Relaxed structures: CdMgHg2STe3

The Mg and Hg atoms of CdMgHg2STe3 were arranged in different patterns on the sites that they share. All patterns used one cell of 16 atoms with 6 of these sites, and the atoms and the lattice relaxed.

CdMgHg2STe3 (Pmm2), relaxed in PBE (VASP):
{"group": "Pmm2", "cell": {"a": 4.538, "b": 9.129, "c": 6.368}, "sites": [["Cd", "1d", 0.5, 0.5, 0.9744], ["Hg", "2g", 0, 0.2322, 0.4831], ["Mg", "1c", 0.5, 0, 0.0518], ["S", "1a", 0, 0, 0.2292], ["Te", "1b", 0, 0.5, 0.2441], ["Te", "2h", 0.5, 0.2311, 0.7533]]}
